Relaxed structures: FeTe

In FeTe, every Te atom was replaced by S or Se. Each began in the structure of FeTe, and the atoms and the lattice relaxed within its symmetry.

FeSe (P4/nmm), held on the lattice of FeTe, relaxed in rev-vdW-DF2 (VASP):
{"group": "P4/nmm", "origin": 2, "cell": {"a": 3.616, "c": 6.474}, "sites": [["Fe", "2a", 0.25, 0.75, 0], ["Se", "2c", 0.25, 0.25, 0.7793]]}
